Al6As5Sb (Pmm2)

This crystal was built from Ga6As5Sb (Pmm2; itself made from GaAs by substitution) by replacing Ga by Al.

Method
The geometry is from r2SCAN (our DFT code, 500 eV cutoff) under symmetry constraints. Single-point runs followed with the hybrid HSE06 (VASP).

Computing times, on virtual CPUs of a shared AMD EPYC server
Method | k-points | One run
r2SCAN (our DFT code) | 6×2×4 | 54 s on 1 CPU
TASK (GPAW) | 6×2×4 | not given
B3PW91 (VASP) | 3×1×2 | not given
HSE06 (VASP) | 3×1×2 | not given
One run is the wall time to compute the 12-atom cell from scratch, at fixed geometry with those k-points, plus any analysis of its bands, orbitals and charges, which differs between methods.

Spin-orbit coupling is left out of the properties listed below, though the crystal holds Sb. For the thermal conductivity, force constants were fitted to randomly displaced supercells, with k-meshes of their own, for the phonons' Boltzmann equation with three-phonon, four-phonon and isotope scattering. The crystal is perfect, ordered and at its 0 K volume, and conduction and scattering by electrons are left out. With r2SCAN or PBEsol, half of about 90 measured crystals came within a fifth and nine in ten within a factor of 2, not counting the softest and most anharmonic, for which no value is given. A random alloy can conduct several times less than an ordered one, and tens of times less if its masses differ widely. A learned potential lacks long-range dipole forces, and is typically 10 to 25% from DFT.

Properties
Band gap (eV): r2SCAN gives 1.18, HSE06 gives 1.53
Formation energy (eV/atom): r2SCAN gives −0.554
Volume per atom (Å³): r2SCAN gives 23.89
Mean lattice thermal conductivity at 300 K (W/(m K)): r2SCAN gives 49.0

In r2SCAN the gap is nearly direct; the valence edge is mainly Sb p and As p; the conduction edge is mainly Al p and As s. The machine-learned potential PET-OMat-S+D3(BJ) disagrees on the formation energy, giving −0.338 eV/atom. PBEsol in our DFT code disagrees on the formation energy, giving −0.370 eV/atom.

Stability
At 0 K, r2SCAN finds no imaginary vibration at the zone centre.

Structure
{"space_group": "Pmm2 (No. 25)", "abc_angstrom": [4.075, 12.239, 5.749], "angles": [90, 90, 90], "sites": [["Al", "2g", 0, 0.1637, 0.9947], ["Al", "2h", 0.5, 0.3212, 0.4931], ["Al", "1b", 0, 0.5, 0.0311], ["Al", "1c", 0.5, 0, 0.4952], ["As", "2g", 0, 0.3261, 0.2505], ["As", "2h", 0.5, 0.1614, 0.75], ["As", "1a", 0, 0, 0.2482], ["Sb", "1d", 0.5, 0.5, 0.749]]}